Relaxed structures: NbWS3Se

The amount of As in NbWS3Se was varied, by putting it in place of one S atom (site 3 of 3) in cells of 24 and 12 atoms. In each cell the atoms and the lattice relaxed.

As substituting for S (site 3 of 3) in NbWS3Se (P3m1), 8.33% As, relaxed in PBE+D3(BJ) (GPAW):
{"group": "P3m1", "cell": {"a": 6.541, "c": 12.009}, "sites": [["As", "1c", "2/3", "1/3", 0.6017], ["Nb", "1c", "2/3", "1/3", 0.2507], ["Nb", "3d", 0.1659, 0.3317, 0.2541], ["S", "1a", 0, 0, 0.1226], ["S", "1a", 0, 0, 0.3856], ["S", "3d", 0.0017, 0.5009, 0.1224], ["S", "3d", 0.1664, 0.3329, 0.6175], ["S", "3d", 0.5013, 0.0026, 0.384], ["Se", "1c", "2/3", "1/3", 0.8813], ["Se", "3d", 0.166, 0.332, 0.8851], ["W", "1a", 0, 0, 0.743], ["W", "3d", 0.0034, 0.5017, 0.742]]}

As substituting for S (site 3 of 3) in NbWS3Se (P3m1), 16.7% As, relaxed in PBE+D3(BJ) (GPAW):
12
Lattice="-1.6294 2.8222 0 -1.6294 -2.8222 0 0 0 24.2424" pbc="T T T"
S -1.629 0.941 1.455
Nb 0 0 3.023
S -1.629 0.941 4.608
As 0 0 7.301
W -1.629 0.941 9.069
Se 0 0 10.779
S -1.629 0.941 13.63
Nb 0 0 15.208
S -1.629 0.941 16.787
S 0 0 19.619
W -1.629 0.941 21.134
Se 0 0 22.84
